Relaxed structures: ThCl4

In ThCl4, a fraction x of the Th atoms was replaced by Hf. Every composition used one cell of 10 atoms with 2 of these sites, and the atoms and the lattice relaxed.

ThCl4 (I41/amd), relaxed in r2SCAN:
{"group": "I4_1/amd", "origin": 2, "cell": {"a": 8.541, "c": 7.6}, "sites": [["Cl", "16h", 0, 0.0631, 0.6982], ["Th", "4b", 0, 0.25, 0.375]]}

ThCl4 (I41/amd), relaxed in PBEsol:
{"group": "I4_1/amd", "origin": 2, "cell": {"a": 8.448, "c": 7.497}, "sites": [["Cl", "16h", 0, 0.0645, 0.6981], ["Th", "4b", 0, 0.25, 0.375]]}

ThCl4 (I41/amd), relaxed in r2SCAN+SOC:
{"group": "I4_1/amd", "origin": 2, "cell": {"a": 8.541, "c": 7.6}, "sites": [["Cl", "16h", 0, 0.0631, 0.6982], ["Th", "4b", 0, 0.25, 0.375]]}

HfThCl8 (I-4m2), relaxed in PBEsol:
{"group": "I-4m2", "cell": {"a": 8.16, "c": 7.325}, "sites": [["Cl", "8i", 0, 0.2019, 0.3303], ["Cl", "8i", 0, 0.3229, 0.9357], ["Hf", "2c", 0, 0.5, 0.25], ["Th", "2a", 0, 0, 0]]}

HfThCl8 (I-4m2), relaxed in r2SCAN+SOC:
{"group": "I-4m2", "cell": {"a": 8.233, "c": 7.448}, "sites": [["Cl", "8i", 0, 0.2046, 0.33], ["Cl", "8i", 0, 0.3212, 0.9347], ["Hf", "2c", 0, 0.5, 0.25], ["Th", "2a", 0, 0, 0]]}

HfCl4 (I41/amd), unstable to distortion according to a learned potential, relaxed in r2SCAN:
{"group": "I4_1/amd", "origin": 2, "cell": {"a": 7.827, "c": 7.385}, "sites": [["Cl", "16h", 0, 0.0577, 0.6965], ["Hf", "4b", 0, 0.25, 0.375]]}

HfCl4 (I41/amd), unstable to distortion according to a learned potential, relaxed in PBEsol:
{"group": "I4_1/amd", "origin": 2, "cell": {"a": 7.771, "c": 7.22}, "sites": [["Cl", "16h", 0, 0.0611, 0.6956], ["Hf", "4b", 0, 0.25, 0.375]]}

HfCl4 (I41/amd), unstable to distortion according to a learned potential, relaxed in r2SCAN+SOC:
{"group": "I4_1/amd", "origin": 2, "cell": {"a": 7.823, "c": 7.383}, "sites": [["Cl", "16h", 0, 0.0577, 0.6965], ["Hf", "4b", 0, 0.25, 0.375]]}
